Magnetic moments of Cr2S3O9 (P63/m)

The starting structure is that of Fe2Se3O9 (P63/m), with Fe replaced by Cr, and Se replaced by S.

Method
VASP relaxed the atoms and the lattice in PBE+U, with PBE PAW potentials (O, S, Cr_pv), a 520 eV cutoff, Gaussian smearing of 0.05 eV, U = 3.7 eV on Cr d and 3×3×3 k-points along the computed cell's own vectors. r2SCAN was run once at that geometry, with no U, from the same starting spins. Its potential for Cr has the 3p shell in the core. The spins are collinear and spin–orbit coupling is left out, so no moment has an orbital part. An atom's moment is the part within a sphere round it, so the atoms' moments needn't add up to the cell's. In a test, such moments on V to Ni lay typically 0.2 to 0.4 μB from measured ordered moments. In a test, a search of spin orders like the one below ended with antiparallel spins for three in four known antiferromagnets, and with parallel ones for seven in eight ferromagnets.

Computing times, on virtual CPUs of a shared server
Method | k-points | Work | Runs | Total CPU time
PBE+U (VASP) | 3×3×3 | 1 cell of 28 atoms, relaxed | 8 | 72 min
r2SCAN (VASP) | 3×3×3 | 1 cell of 28 atoms, fixed geometry | 1 | 24 min
A total includes any relaxation, mostly from another method's geometry, and further runs for band edges, spin states, other properties or references, whose cells and meshes can differ.

The PBE+U formation energy is against the pure elements, each relaxed by the same method but with no U on Cr. It includes the fitted corrections of Wang et al. (2021) that the Materials Project uses: −0.687 eV for each O and −1.999 eV for each Cr. In a test on known compounds, such values lay typically 0.05 eV per atom from measured enthalpies, and over 0.18 in one case of ten. It doesn't show whether the crystal is stable against other compounds.

Structure
The crystal is hexagonal (P63/m). Its 28-atom cell in fractional coordinates:
a, b, c = 7.856, 7.856, 7.344 Å; α, β, γ = 90°, 90°, 120°
O 0.2589 0.422 0.0813
O 0.8368 0.2589 0.5813
O 0.578 0.8368 0.0813
O 0.7411 0.578 0.5813
O 0.1632 0.7411 0.0813
O 0.422 0.1632 0.5813
O 0.7411 0.578 0.9187
O 0.1632 0.7411 0.4187
O 0.422 0.1632 0.9187
O 0.2589 0.422 0.4187
O 0.8368 0.2589 0.9187
O 0.578 0.8368 0.4187
O 0.8815 0.4835 0.25
O 0.398 0.8815 0.75
O 0.5165 0.398 0.25
O 0.1185 0.5165 0.75
O 0.602 0.1185 0.25
O 0.4835 0.602 0.75
S 0.2816 0.3239 0.25
S 0.9577 0.2816 0.75
S 0.6761 0.9577 0.25
S 0.7184 0.6761 0.75
S 0.0423 0.7184 0.25
S 0.3239 0.0423 0.75
Cr 0.3333 0.6667 0.9449
Cr 0.6667 0.3333 0.4449
Cr 0.6667 0.3333 0.0551
Cr 0.3333 0.6667 0.5551

Spin moments in μB, in the same order of atoms:
PBE+U: −0.01 −0.01 −0.01 −0.01 −0.01 −0.01 0.01 0.01 0.01 0.01 0.01 0.01 0.00 0.00 0.00 0.00 0.00 0.00 0.00 0.00 0.00 0.00 0.00 0.00 2.96 2.96 −2.96 −2.96
r2SCAN: 0.00 0.00 0.00 0.00 0.00 0.00 0.00 0.00 0.00 0.00 0.00 0.00 0.00 0.00 0.00 0.00 0.00 0.00 0.00 0.00 0.00 0.00 0.00 0.00 2.89 2.89 −2.89 −2.89

Results
Net spin moment of the 28-atom cell: PBE+U gives 0.00 μB, r2SCAN gives 0.00 μB
Formation energy: PBE+U gives −1.865 eV/atom
Volume: PBE+U gives 14.02 Å³ per atom

In PBE+U the state given has antiparallel spins that cancel, and a gap at the computed k-points. Its spins started with sizes of 4 μB on Cr. The crystal was first relaxed from a start with parallel spins, and two other patterns of signs were then tried at that geometry. The lower lay 13 meV per atom of Cr below the first state, so it was relaxed in its turn and is the one given. The first had parallel spins, with a net moment of 12.00 μB for this cell. An order that wasn't tried may lie lower. The relaxation kept the symmetry of the atoms and their starting spins. Any distortions of under 0.02 Å were then averaged out.